Relaxed structures: CaSnF6

In CaSnF6, every Ca atom was replaced by Cd or Ba. Each began in the structure of CaSnF6, and the atoms and the lattice relaxed within its symmetry.

CdSnF6 (R-3), relaxed in PBE (VASP):
{"group": "R-3", "cell": {"a": 5.58, "c": 14.846}, "sites": [["Cd", "3a", 0, 0, 0], ["F", "18f", 0.0228, 0.3948, 0.2448], ["Sn", "3b", 0, 0, 0.5]]}

BaSnF6 (R-3), relaxed in PBE (VASP) (doubtful):
{"group": "R-3", "cell": {"a": 6.333, "c": 15.953}, "sites": [["Ba", "3a", 0, 0, 0], ["F", "18f", 0.0454, 0.5898, 0.2393], ["Sn", "3b", 0, 0, 0.5]]}
